Relaxed structures from a DFT study of C on O's site in HfZrO4 (Cmmm)

They can include metastable forms and reference structures, such as a clean host or a free molecule. Learned potentials proposed many of the starting structures, and made any amorphous part.

A periodic cell (CHf12O47Zr12, charge +4), relaxed in r2SCAN:
72
Lattice="6.855 -6.8707 0 -6.855 -6.8707 0 0 0 -9.7154" pbc="T T T"
O -1.326 -3.408 -9.7
O 1.387 -2.809 -9.511
C 1.257 -1.546 -9.117
O 0.11 -12.434 -8.155
O 3.337 -4.737 -8.151
O 0.269 -1.419 -8.244
Zr 0.038 -10.267 -8.085
O -3.329 -8.956 -8.079
O 3.432 -8.98 -8.091
O -0.039 -8.189 -8.098
Zr 3.348 -6.872 -8.092
O 0.013 -5.602 -8.106
O -3.422 -4.775 -8.116
Zr -3.232 -6.875 -7.977
Zr -0.237 -3.654 -7.978
O 4.831 -6.86 -6.559
O 1.292 -3.412 -6.554
O -1.363 -10.353 -6.509
O 1.309 -10.277 -6.457
Hf 3.352 -10.295 -6.46
O -4.752 -6.87 -6.54
O 2.112 -6.88 -6.451
Hf 3.397 -3.455 -6.487
Hf 0.031 -13.585 -6.428
Hf 0.072 -6.921 -6.432
O -2.042 -6.846 -6.416
O -1.39 -3.416 -6.404
O 0.04 -12.388 -4.856
Zr -0.093 -10.24 -4.856
O -3.467 -8.986 -4.87
O 3.43 -8.975 -4.856
Zr -3.526 -6.873 -4.874
Zr 3.542 -6.87 -4.874
O 0.052 -5.5 -4.901
O -3.48 -4.763 -4.862
O 3.405 -4.751 -4.856
Zr 0.096 -3.388 -4.863
O 0.037 -1.268 -4.912
O 0.001 -8.156 -4.817
O 1.326 -10.259 -3.281
Hf 3.372 -10.31 -3.259
Hf -6.827 -6.889 -3.26
O -2.033 -6.811 -3.328
O 2.112 -6.847 -3.291
Hf 0.079 -6.747 -3.264
O -1.357 -3.409 -3.27
O -1.367 -10.301 -3.215
O -4.74 -6.898 -3.194
O 4.802 -6.833 -3.214
O 1.311 -3.365 -3.188
Hf 3.413 -3.429 -3.234
Zr -3.211 -6.869 -1.776
O 0.084 -12.347 -1.692
Zr 0.063 -10.199 -1.667
O -0.046 -8.126 -1.673
Zr 3.356 -6.874 -1.661
Zr -0.154 -3.365 -1.706
O 3.443 -8.981 -1.633
O -3.396 -8.945 -1.604
O 0.029 -5.471 -1.572
O -3.467 -4.787 -1.598
O 3.336 -4.729 -1.577
O -0.058 -1.243 -1.584
Hf -0.222 -13.486 -0.138
O -1.288 -10.372 -0.023
Hf -3.259 -10.295 -0.011
Hf 3.406 -10.291 -0.004
O 1.35 -10.249 -0.011
O -2.131 -6.851 -0.008
Hf 0 -6.902 -0.03
O 2.049 -6.914 -0.017
O 4.721 -6.816 -0.004

A periodic cell (CHf24O95Zr24, charge +4), relaxed in r2SCAN:
144
Lattice="-13.71 0 0 -6.855 -6.8707 9.7154 -6.855 6.8707 9.7154" pbc="T T T"
Hf -6.869 0.001 0.008
Zr -3.493 0 1.646
Zr -10.097 0.003 1.779
O -15.728 -0.031 3.186
O -11.595 -0.019 3.232
O -8.894 0.025 3.318
Hf -6.794 0.01 3.257
O -4.747 -0.001 3.271
Hf -13.665 0.105 3.337
Zr -13.649 -3.423 4.916
Zr -6.891 -3.414 4.871
O -17.131 -2.108 4.875
O -10.306 -2.12 4.859
O -13.676 -1.301 4.85
O -6.848 -1.294 4.88
Zr -17.073 -0.002 4.878
Zr -10.305 -0.01 4.938
O -13.686 1.328 4.881
O -6.823 1.355 4.856
O -17.127 2.114 4.867
O -10.292 2.104 4.863
Hf -17.14 -3.439 6.476
O -15.049 -3.446 6.477
O -12.357 -3.436 6.511
Hf -10.268 -3.44 6.492
O -8.201 -3.432 6.486
O -5.511 -3.412 6.464
O -15.77 0.019 6.499
Hf -13.701 -0.022 6.532
O -11.623 -0.001 6.515
O -8.916 0.028 6.492
O -4.745 0.022 6.464
Hf -6.826 0.063 6.46
Hf -17.153 3.435 6.475
O -15.063 3.427 6.501
O -12.364 3.447 6.463
Hf -10.313 3.43 6.465
O -8.204 3.461 6.456
O -5.532 3.49 6.504
O -6.774 -5.497 8.031
Zr -6.976 3.487 7.999
O -13.742 -5.556 8.099
O -17.181 -4.802 8.117
O -10.29 -4.775 8.096
Zr -13.722 -3.433 8.121
Zr -6.831 -3.351 8.078
O -17.133 -2.119 8.094
O -10.253 -2.116 8.107
O -13.711 -1.324 8.113
O -6.847 -1.286 8.067
Zr -17.138 -0.005 8.106
Zr -10.261 -0.001 8.124
O -13.693 1.334 8.1
O -6.795 1.392 8.148
O -10.254 2.125 8.098
O -17.214 2.15 8.149
Zr -13.658 3.44 8.078
O -17.128 4.79 8.112
O -10.262 4.759 8.095
O -13.738 5.563 8.085
O -6.896 5.618 8.124
Hf -7.08 -6.638 9.576
O -8.984 -6.854 9.72
O -8.177 -3.53 9.707
O -19.217 -3.424 9.704
Hf -17.139 -3.43 9.717
O -15.065 -3.449 9.719
O -12.361 -3.448 9.718
Hf -10.278 -3.447 9.716
Hf -20.544 -0.043 9.69
O -18.48 -0.032 9.713
O -15.787 0.029 9.713
Hf -13.7 0.011 9.725
O -11.612 0.015 9.722
O -8.903 0.006 9.712
Hf -16.967 3.45 9.717
Hf -10.293 3.436 9.718
O -15.007 3.455 9.711
O -12.345 3.453 9.728
O -8.154 3.462 9.737
O -15.876 6.867 9.716
O -11.658 6.854 9.713
O -19.177 4.046 9.935
C -19.303 5.311 10.328
O -20.294 5.429 11.198
O -20.455 -5.613 11.293
O -13.734 -5.555 11.34
O -17.182 -4.795 11.315
O -10.288 -4.773 11.341
Zr -20.542 -3.427 11.329
Zr -13.714 -3.426 11.319
O -17.135 -2.123 11.339
O -10.245 -2.12 11.329
O -20.561 -1.351 11.326
O -13.715 -1.316 11.329
Zr -17.139 -0.01 11.321
Zr -10.25 -0.01 11.309
O -20.524 1.259 11.331
O -13.701 1.345 11.324
O -17.21 2.139 11.29
O -10.204 2.126 11.347
O -10.268 4.763 11.341
Zr -13.688 3.447 11.362
O -17.061 4.786 11.369
O -13.738 5.563 11.351
Zr -20.788 3.197 11.473
O -21.898 -3.479 12.942
O -12.353 -3.433 12.934
Hf -10.27 -3.439 12.947
O -15.782 0.03 12.93
Hf -13.712 0.024 12.918
O -11.626 0.009 12.906
O -19.272 3.44 12.904
O -15.073 3.422 12.948
O -19.227 -3.453 12.968
Hf -17.14 -3.44 12.96
O -15.054 -3.444 12.954
Hf -20.536 -0.075 12.99
O -22.628 -0.007 12.953
O -18.468 -0.018 12.956
Hf -17.166 3.413 12.966
Hf -10.341 3.446 12.977
O -21.946 3.458 13.033
O -12.38 3.463 12.965
Zr -13.671 -3.419 14.518
O -13.692 -1.308 14.544
Zr -17.08 -0.004 14.55
Zr -10.329 0.001 14.49
O -20.531 1.323 14.547
Zr -20.597 -3.413 14.574
O -17.125 -2.116 14.565
O -10.284 -2.114 14.573
O -20.557 -1.334 14.594
O -13.688 1.333 14.56
O -17.152 2.11 14.576
O -10.31 2.107 14.573
O -22.599 0.014 16.101
Hf -13.68 -0.004 16.124
Hf -20.504 0.032 16.189
O -18.47 -0.01 16.163
O -15.772 0.011 16.206
O -11.59 -0.028 16.207
Zr -23.789 -0.005 17.636
Zr -17.202 -0.006 17.772

A periodic cell (CHf12O47Zr12, charge +4), relaxed in HSE06:
72
Lattice="6.855 -6.8707 0 -6.855 -6.8707 0 0 0 -9.7154" pbc="T T T"
O -1.341 -10.439 -9.689
C -4.928 -5.769 -8.562
O 0.667 -12.352 -8.354
O -3.997 -4.923 -8.232
Zr -0.022 -10.103 -8.117
O -3.402 -9.083 -8.121
O 3.446 -9.029 -8.11
O -0.184 -8.127 -8.102
Zr 3.373 -6.899 -8.082
O 0.02 -5.539 -8.104
O 3.363 -4.833 -8.108
Zr -0.015 -3.461 -8.111
O 0.022 -1.289 -8.141
Zr -3.136 -7.173 -8.006
O -1.345 -10.423 -6.543
O 1.3 -10.226 -6.502
O -4.706 -6.984 -6.531
O 2.135 -6.925 -6.457
O 4.835 -6.851 -6.54
O -1.391 -3.485 -6.515
Hf 3.39 -3.546 -6.456
O 1.301 -3.432 -6.481
Hf 3.375 -10.19 -6.399
O -2.049 -6.797 -6.42
Hf 0.076 -6.823 -6.446
Hf 0.053 -0.185 -6.374
O 0.075 -12.47 -4.903
Zr -0.048 -10.331 -4.881
O -3.406 -8.988 -4.907
O -0.02 -8.224 -4.899
Zr -3.491 -6.872 -4.891
Zr 3.546 -6.846 -4.86
O -3.499 -4.767 -4.909
Zr -0.047 -3.509 -4.856
O 3.451 -8.975 -4.85
O 0.041 -5.565 -4.839
O 3.415 -4.783 -4.828
O 0.003 -1.36 -4.822
O 1.298 -10.32 -3.255
Hf -3.46 -10.242 -3.251
Hf 0.067 -6.958 -3.268
O -2.062 -6.858 -3.304
O 2.126 -6.916 -3.294
Hf -3.47 -3.505 -3.258
O 1.306 -3.427 -3.254
Hf 0.051 -13.689 -3.217
O -1.359 -10.334 -3.245
O -4.708 -6.889 -3.213
O 4.806 -6.849 -3.214
O -1.371 -3.49 -3.241
Zr -3.228 -6.868 -1.765
O 3.436 -8.964 -1.687
Zr 3.363 -6.84 -1.684
O 0 -5.569 -1.663
O 3.39 -4.776 -1.671
O 0.1 -12.457 -1.552
Zr -0.026 -10.312 -1.628
O -3.45 -8.938 -1.561
O -0.093 -8.199 -1.614
O -3.504 -4.787 -1.59
Zr -0.014 -3.491 -1.645
O 0.042 -1.343 -1.612
Hf 3.397 -10.163 -0.121
Hf 6.637 -7.006 -0.085
O 1.311 -10.118 -0.034
O 2.078 -6.926 -0.017
O 4.72 -6.863 -0.014
O -2.156 -6.803 0
Hf 0.022 -6.814 -0.041
O -1.382 -3.457 -0.002
O 1.311 -3.466 -0.015
Hf 3.399 -3.548 -0.035

A periodic cell (CHf12O47Zr12, charge +3, net moment 1 μB), relaxed in HSE06:
72
Lattice="6.855 -6.8707 0 -6.855 -6.8707 0 0 0 -9.7154" pbc="T T T"
O -2.146 -6.889 -9.698
O -1.339 -3.332 -9.683
C -4.965 -7.93 -8.742
O -3.961 -8.79 -8.33
O 0.615 -1.344 -8.241
O 0.018 -12.437 -8.134
Zr -0.011 -10.287 -8.108
O 3.378 -8.915 -8.1
O 0.017 -8.196 -8.104
Zr 3.394 -6.839 -8.084
O -0.072 -5.585 -8.09
O -3.44 -4.682 -8.113
O 3.446 -4.7 -8.104
Zr 0.006 -3.586 -8.113
Zr -3.242 -6.637 -7.991
O 1.307 -10.299 -6.474
O -1.386 -10.236 -6.517
Hf 3.398 -10.213 -6.457
O 4.831 -6.9 -6.538
O 2.141 -6.834 -6.456
O 1.313 -3.491 -6.478
O -1.34 -3.335 -6.541
Hf 0.072 -13.611 -6.408
O -2.05 -6.938 -6.429
Hf 0.07 -6.911 -6.449
O -4.712 -6.742 -6.429
Hf 3.377 -3.503 -6.411
Zr -0.044 -10.252 -4.858
O -3.467 -8.969 -4.883
Zr -3.446 -6.86 -4.863
Zr 3.544 -6.892 -4.864
O -0.018 -5.527 -4.886
O 3.452 -4.757 -4.881
O -3.386 -4.745 -4.888
Zr -0.048 -3.416 -4.872
O 0.048 -1.29 -4.883
O -0.002 -12.389 -4.848
O 3.425 -8.958 -4.828
O 0.032 -8.183 -4.835
Hf -3.462 -10.265 -3.255
O 1.309 -10.311 -3.254
Hf 0.079 -6.803 -3.256
O 2.139 -6.832 -3.281
O 1.305 -3.433 -3.255
O -1.36 -10.286 -3.236
Hf -6.802 -6.9 -3.232
O -4.71 -6.852 -3.209
O -2.053 -6.87 -3.246
O 4.807 -6.859 -3.219
Hf -3.457 -3.488 -3.24
O -1.36 -3.428 -3.242
O 3.408 -8.965 -1.657
Zr -3.257 -6.883 -1.723
Zr 3.397 -6.891 -1.666
O 3.433 -4.773 -1.668
O 0.085 -12.408 -1.594
Zr -0.01 -10.258 -1.637
O -3.467 -8.962 -1.623
O 0.011 -8.177 -1.645
O -0.059 -5.543 -1.615
O -3.463 -4.796 -1.56
Zr -0.026 -3.431 -1.628
O 0.043 -1.305 -1.599
Hf 6.713 -6.787 -0.07
Hf 3.397 -3.528 -0.096
O -1.375 -10.274 0
O 1.315 -10.269 -0.011
Hf 3.407 -10.212 -0.019
Hf 0.02 -6.903 -0.024
O 4.761 -6.894 0.001
O 2.094 -6.824 -0.015
O 1.309 -3.593 -0.042

A periodic cell (CHf12O47Zr12, charge +2, net moment 2 μB), relaxed in HSE06:
72
Lattice="6.855 -6.8707 0 -6.855 -6.8707 0 0 0 -9.7154" pbc="T T T"
O -1.389 -10.275 -9.694
O 1.317 -10.263 -9.706
Hf 0.06 -6.861 -9.714
Hf 6.763 -6.902 -9.703
O -2.053 -6.809 -9.714
O 2.127 -6.812 -9.695
C -4.657 -7.597 -9.424
O -3.987 -8.507 -8.749
O 0.043 -12.417 -8.124
Zr -0.019 -10.3 -8.097
O 3.419 -8.916 -8.077
O 0.008 -8.189 -8.091
Zr 3.472 -6.841 -8.072
O -0.108 -5.558 -8.06
O -3.435 -4.673 -8.097
O 3.44 -4.66 -8.097
Zr -0.038 -3.44 -8.097
O -0.085 -1.345 -8.064
Zr -3.112 -6.591 -7.974
O -1.393 -10.26 -6.492
O 1.314 -10.287 -6.479
Hf -6.779 -6.867 -6.486
O -4.667 -6.847 -6.537
O 2.158 -6.822 -6.465
O 4.802 -6.814 -6.464
O -1.362 -3.434 -6.458
O 1.343 -3.429 -6.501
Hf 3.4 -10.229 -6.439
O -2.022 -6.93 -6.369
Hf 0.1 -6.887 -6.444
Hf 3.394 -3.606 -6.33
O 0.047 -12.412 -4.86
O -3.465 -9.004 -4.89
O 0.046 -5.536 -4.856
O -3.457 -4.776 -4.881
Zr -0.018 -3.432 -4.854
O 0.055 -1.314 -4.854
Zr -0.012 -10.305 -4.848
O 3.424 -8.982 -4.812
O 0.057 -8.21 -4.845
Zr -3.49 -6.89 -4.849
Zr 3.506 -6.927 -4.83
O 3.425 -4.795 -4.811
O -2.069 -6.891 -3.267
O -1.363 -3.471 -3.251
O -1.347 -10.318 -3.235
O 1.316 -10.322 -3.226
Hf -3.448 -10.249 -3.219
Hf -6.825 -6.864 -3.221
O -4.72 -6.874 -3.192
Hf 0.05 -6.866 -3.246
O 2.126 -6.873 -3.248
O 4.794 -6.85 -3.214
Hf -3.454 -3.511 -3.229
O 1.322 -3.421 -3.232
O 3.414 -8.972 -1.652
Zr -3.278 -6.867 -1.675
O 3.409 -4.768 -1.655
O 0.085 -12.427 -1.557
Zr -0.017 -10.298 -1.611
O -3.389 -8.979 -1.645
O 0.017 -8.195 -1.608
Zr 3.41 -6.894 -1.642
O -0.009 -5.553 -1.63
O -3.475 -4.79 -1.555
Zr -0.034 -3.445 -1.626
O -0.02 -1.335 -1.621
Hf 3.386 -3.531 -0.096
Hf 3.399 -10.202 -0.013
O 4.749 -6.861 -0.007
O 1.291 -3.542 -0.011
O -1.37 -3.411 -0.002

A periodic cell (CHf12O47Zr12, charge +1, net moment 1 μB), relaxed in HSE06:
72
Lattice="6.855 -6.8707 0 -6.855 -6.8707 0 0 0 -9.7154" pbc="T T T"
O -1.382 -10.274 -9.702
O 1.314 -10.264 -9.699
Hf 0.073 -6.869 -9.713
O 2.142 -6.809 -9.685
C -4.633 -7.503 -9.41
O -3.966 -8.515 -8.738
O 0.026 -12.426 -8.128
Zr -0.024 -10.321 -8.096
O 3.425 -8.909 -8.072
O 0.01 -8.204 -8.099
Zr 3.511 -6.829 -8.078
Zr -3.121 -6.615 -8.058
O -0.091 -5.562 -8.055
O -3.43 -4.657 -8.106
O 3.447 -4.64 -8.091
Zr -0.036 -3.448 -8.099
O -0.086 -1.358 -8.047
O -1.394 -10.253 -6.489
O 1.312 -10.297 -6.476
Hf 3.401 -10.244 -6.45
Hf -6.754 -6.864 -6.488
Hf 0.081 -6.905 -6.451
O -4.674 -6.832 -6.502
O 2.151 -6.829 -6.476
O 4.803 -6.813 -6.456
O -1.361 -3.445 -6.46
O 1.339 -3.428 -6.494
O -2.018 -6.986 -6.367
Hf 3.392 -3.581 -6.323
O 0.025 -12.408 -4.864
O -3.46 -9 -4.87
O 0.03 -5.548 -4.858
O -3.441 -4.765 -4.877
Zr -0.025 -3.441 -4.856
O 0.027 -1.325 -4.855
Zr -0.015 -10.312 -4.848
O 3.425 -8.981 -4.819
O 0.06 -8.219 -4.833
Zr -3.441 -6.881 -4.847
Zr 3.476 -6.924 -4.84
O 3.418 -4.789 -4.824
O -1.366 -3.489 -3.253
Hf -3.45 -10.259 -3.211
O -1.347 -10.334 -3.228
O 1.315 -10.327 -3.234
Hf -6.834 -6.865 -3.234
O -4.746 -6.879 -3.224
O -2.083 -6.881 -3.211
Hf 0.014 -6.87 -3.231
O 2.12 -6.866 -3.244
O 4.78 -6.822 -3.224
Hf -3.455 -3.501 -3.227
O 1.318 -3.427 -3.238
O -3.393 -8.973 -1.657
O 3.415 -8.962 -1.656
O -0.078 -1.355 -1.665
O 0.126 -12.44 -1.554
Zr -0.012 -10.309 -1.611
O 0.047 -8.21 -1.607
Zr 3.423 -6.874 -1.628
Zr -3.406 -6.85 -1.614
O 0.027 -5.553 -1.629
O -3.497 -4.762 -1.559
O 3.399 -4.752 -1.635
Zr -0.035 -3.453 -1.628
Hf 3.374 -3.477 -0.072
Hf 3.399 -10.194 -0.008
O 4.77 -6.885 -0.009
O -2.006 -6.789 -0.046
O 1.281 -3.543 -0.014
O -1.369 -3.414 -0.002
Hf 0.001 -0.079 -0.003

A periodic cell (CHf12O47Zr12, net moment 2 μB), relaxed in HSE06:
72
Lattice="6.855 -6.8707 0 -6.855 -6.8707 0 0 0 -9.7154" pbc="T T T"
O -0.058 -12.408 -8.098
Zr -0.007 -10.307 -8.097
O -3.407 -8.97 -8.096
O 3.413 -8.981 -8.099
O 0.013 -8.2 -8.091
Zr -3.309 -6.872 -8.071
Zr 3.387 -6.872 -8.082
O 0.013 -5.54 -8.091
O -3.407 -4.772 -8.096
O 3.413 -4.762 -8.099
Zr -0.006 -3.431 -8.097
O -0.057 -1.332 -8.098
O -1.336 -10.299 -6.473
O 1.334 -10.322 -6.485
Hf -6.833 -6.87 -6.491
O -4.743 -6.871 -6.496
Hf 0.025 -6.87 -6.466
O 2.102 -6.871 -6.457
O 4.764 -6.871 -6.489
Hf -3.429 -3.437 -6.478
O -1.335 -3.442 -6.473
O 1.333 -3.419 -6.485
Hf 3.426 -3.435 -6.478
O -2.053 -6.871 -6.429
O 0.006 -12.419 -4.859
Zr 0.002 -10.31 -4.86
O -3.439 -8.976 -4.86
O 3.433 -8.979 -4.86
O 0.033 -8.21 -4.86
Zr -3.454 -6.871 -4.86
Zr 3.477 -6.872 -4.86
O 0.033 -5.531 -4.86
O -3.439 -4.765 -4.86
O 3.433 -4.763 -4.86
Zr 0.002 -3.43 -4.86
O 0.006 -1.322 -4.859
O -2.049 -6.871 -3.297
Hf 0.028 -6.87 -3.255
O 2.104 -6.871 -3.262
O -1.336 -10.299 -3.247
O 1.333 -10.322 -3.234
Hf -6.829 -6.871 -3.226
O -4.74 -6.871 -3.221
O 4.766 -6.871 -3.231
Hf -3.429 -3.437 -3.242
O -1.336 -3.441 -3.247
O 1.333 -3.419 -3.234
Hf 3.426 -3.435 -3.242
O -0.058 -12.409 -1.62
Zr -0.008 -10.307 -1.622
O -3.403 -8.97 -1.625
O 3.413 -8.981 -1.621
O 0.01 -8.2 -1.629
Zr -3.297 -6.872 -1.648
Zr 3.39 -6.871 -1.638
O 0.01 -5.541 -1.63
O -3.403 -4.772 -1.625
O 3.413 -4.761 -1.621
Zr -0.008 -3.432 -1.622
O -0.057 -1.331 -1.619
O -1.34 -10.299 -0.002
O 1.33 -10.317 -0.002
C -4.823 -6.87 -0.006
O -2.027 -6.871 0
Hf 0.031 -6.869 -0.002
O 2.079 -6.871 -0.003
O 4.65 -6.872 -0.001
Hf 6.683 -6.869 0
Hf -3.435 -3.444 -0.002
O -1.34 -3.442 -0.002
O 1.33 -3.425 -0.003
Hf 3.42 -3.428 -0.002

A periodic cell (CHf12O47Zr12, charge -1, net moment 1 μB), relaxed in HSE06:
72
Lattice="6.855 -6.8707 0 -6.855 -6.8707 0 0 0 -9.7154" pbc="T T T"
O -0.087 -12.396 -8.087
Zr -0.019 -10.311 -8.097
O -3.397 -8.984 -8.084
O 3.42 -8.983 -8.104
O 0.018 -8.203 -8.092
Zr -3.386 -6.871 -8.118
Zr 3.425 -6.871 -8.093
O 0.018 -5.537 -8.092
O -3.398 -4.758 -8.085
O 3.42 -4.759 -8.105
Zr -0.019 -3.427 -8.097
O -0.089 -1.344 -8.086
O -1.335 -10.293 -6.464
O 1.332 -10.321 -6.491
Hf -6.826 -6.87 -6.487
O -4.76 -6.871 -6.462
Hf 0.01 -6.87 -6.473
O 2.107 -6.871 -6.473
O 4.763 -6.87 -6.475
Hf -3.43 -3.437 -6.477
O -1.336 -3.449 -6.464
O 1.333 -3.42 -6.491
Hf 3.426 -3.436 -6.477
O -2.039 -6.871 -6.401
O -0.01 -12.411 -4.861
Zr 0.014 -10.308 -4.86
O -3.446 -8.988 -4.86
O 3.425 -8.976 -4.86
O 0.059 -8.212 -4.86
Zr -3.419 -6.871 -4.859
Zr 3.445 -6.871 -4.86
O 0.06 -5.529 -4.86
O -3.446 -4.754 -4.86
O 3.425 -4.766 -4.86
Zr 0.014 -3.433 -4.86
O -0.01 -1.33 -4.86
O -1.335 -10.293 -3.256
O -4.761 -6.871 -3.257
O -2.038 -6.871 -3.318
O -1.335 -3.449 -3.256
O 1.333 -10.321 -3.229
Hf -6.826 -6.87 -3.233
Hf 0.01 -6.87 -3.247
O 2.107 -6.871 -3.246
O 4.764 -6.87 -3.245
Hf -3.429 -3.437 -3.242
O 1.333 -3.42 -3.229
Hf 3.426 -3.436 -3.241
O -0.087 -12.396 -1.634
Zr -0.019 -10.311 -1.623
O -3.395 -8.984 -1.636
O 3.42 -8.982 -1.616
O 0.018 -8.203 -1.627
Zr -3.385 -6.871 -1.601
Zr 3.425 -6.871 -1.627
O 0.018 -5.537 -1.627
O -3.397 -4.758 -1.635
O 3.419 -4.759 -1.615
Zr -0.019 -3.429 -1.623
O -0.088 -1.344 -1.635
Hf -3.443 -10.282 -0.002
O -1.344 -10.287 -0.002
O 1.324 -10.329 -0.002
C -4.776 -6.876 -0.002
O -2.022 -6.87 -0.002
Hf 0.023 -6.869 -0.002
O 2.096 -6.871 -0.002
O 4.694 -6.872 -0.002
Hf 6.804 -6.869 -0.003
Hf -3.443 -3.458 -0.002
O -1.344 -3.454 -0.002
O 1.324 -3.411 -0.002

A periodic cell (CHf12O47Zr12, charge -2), relaxed in HSE06:
72
Lattice="6.855 -6.8707 0 -6.855 -6.8707 0 0 0 -9.7154" pbc="T T T"
Zr -3.472 -6.872 -8.162
O -0.096 -12.391 -8.072
Zr -0.03 -10.316 -8.097
O 3.418 -8.985 -8.118
O 0.016 -8.206 -8.094
Zr 3.443 -6.871 -8.11
O 0.016 -5.535 -8.094
O 3.418 -4.757 -8.12
Zr -0.03 -3.421 -8.096
O -0.098 -1.35 -8.071
O -3.349 -9.006 -8.045
O -3.351 -4.736 -8.047
O -1.325 -10.306 -6.452
O 1.338 -10.318 -6.496
Hf 3.434 -10.293 -6.481
Hf -6.837 -6.869 -6.485
Hf -0.011 -6.869 -6.478
O 2.1 -6.87 -6.486
O 4.754 -6.87 -6.468
Hf 3.434 -3.45 -6.481
O -1.326 -3.436 -6.453
O 1.338 -3.424 -6.496
O -4.781 -6.871 -6.447
O -2.037 -6.871 -6.398
O -0.014 -12.407 -4.86
Zr 0.029 -10.309 -4.86
O -3.446 -8.998 -4.86
O 3.424 -8.965 -4.86
O 0.064 -8.213 -4.86
Zr -3.4 -6.872 -4.86
Zr 3.417 -6.872 -4.86
O 0.064 -5.527 -4.86
O 3.424 -4.777 -4.86
O -3.447 -4.744 -4.86
Zr 0.029 -3.432 -4.86
O -0.014 -1.334 -4.86
O -1.325 -10.306 -3.267
O -4.781 -6.871 -3.273
O -2.037 -6.871 -3.322
O 4.754 -6.87 -3.252
O -1.326 -3.436 -3.267
O 1.338 -10.318 -3.223
Hf 3.435 -10.293 -3.238
Hf -6.836 -6.871 -3.234
Hf -0.01 -6.871 -3.242
O 2.1 -6.871 -3.234
Hf 3.434 -3.45 -3.238
O 1.337 -3.423 -3.223
O -3.348 -9.007 -1.675
O -3.35 -4.735 -1.673
O -0.098 -12.391 -1.648
Zr -0.03 -10.316 -1.623
O 3.418 -8.985 -1.601
O 0.016 -8.207 -1.626
Zr -3.47 -6.871 -1.558
Zr 3.444 -6.871 -1.61
O 0.015 -5.534 -1.626
O 3.418 -4.757 -1.6
Zr -0.03 -3.423 -1.623
O -0.1 -1.35 -1.649
O -1.345 -10.276 -0.002
O 1.317 -10.344 -0.002
Hf -3.456 -10.222 -0.002
Hf -6.807 -6.868 -0.002
C -4.757 -6.876 -0.003
O -2.029 -6.871 -0.002
Hf 0.002 -6.868 -0.002
O 2.091 -6.871 -0.002
O 4.718 -6.872 -0.002
Hf -3.456 -3.517 -0.002
O -1.345 -3.465 -0.002
O 1.317 -3.397 -0.002

A periodic cell (CHf12O47Zr12, charge +4), relaxed in DD-RSH-CAM:
72
Lattice="6.855 -6.8707 0 -6.855 -6.8707 0 0 0 -9.7154" pbc="T T T"
O -1.333 -10.418 -9.688
O -2.167 -6.828 -9.713
C -4.933 -5.753 -8.56
O 0.68 -12.351 -8.356
O -4.015 -4.918 -8.232
Zr -0.013 -10.095 -8.116
O -3.408 -9.088 -8.118
O 3.435 -9.035 -8.111
O -0.133 -8.124 -8.105
Zr 3.367 -6.898 -8.079
O 0.006 -5.538 -8.107
O 3.377 -4.834 -8.108
Zr -0.012 -3.461 -8.11
O 0.021 -1.279 -8.135
Zr -3.161 -7.176 -8.007
O -1.336 -10.407 -6.543
O 1.298 -10.233 -6.495
O -4.715 -6.985 -6.514
O 2.135 -6.913 -6.458
O 4.821 -6.862 -6.535
O -1.384 -3.472 -6.513
Hf 3.394 -3.548 -6.457
O 1.3 -3.439 -6.482
Hf 3.376 -10.186 -6.397
O -2.056 -6.823 -6.43
Hf 0.071 -6.821 -6.446
Hf 0.044 -0.19 -6.367
O 0.059 -12.472 -4.899
Zr -0.043 -10.329 -4.879
O -3.413 -8.997 -4.902
O -0.013 -8.218 -4.895
Zr -3.493 -6.877 -4.893
Zr 3.54 -6.846 -4.859
O -3.487 -4.768 -4.91
Zr -0.039 -3.509 -4.854
O 3.444 -8.977 -4.849
O 0.028 -5.565 -4.844
O 3.425 -4.781 -4.832
O 0.004 -1.36 -4.816
O 1.297 -10.332 -3.253
Hf -3.455 -10.247 -3.251
Hf 0.069 -6.952 -3.271
O -2.061 -6.863 -3.307
O 2.129 -6.902 -3.292
Hf -3.466 -3.507 -3.261
O 1.303 -3.436 -3.251
Hf 0.045 -13.686 -3.216
O -1.352 -10.328 -3.246
O -4.708 -6.883 -3.215
O 4.796 -6.854 -3.219
O -1.362 -3.485 -3.244
Zr -3.219 -6.87 -1.771
O 3.431 -8.966 -1.689
Zr 3.364 -6.839 -1.686
O -0.013 -5.57 -1.659
O 3.402 -4.774 -1.665
O 0.081 -12.461 -1.552
Zr -0.023 -10.308 -1.628
O -3.445 -8.946 -1.569
O -0.075 -8.194 -1.619
O -3.485 -4.784 -1.595
Zr -0.011 -3.494 -1.645
O 0.034 -1.342 -1.616
Hf 3.401 -10.159 -0.125
Hf 6.627 -7.014 -0.087
O 1.311 -10.134 -0.041
O 2.079 -6.913 -0.019
O 4.71 -6.874 -0.013
Hf 0.025 -6.815 -0.041
O 1.311 -3.463 -0.016
Hf 3.404 -3.549 -0.035
O -1.374 -3.445 -0.001
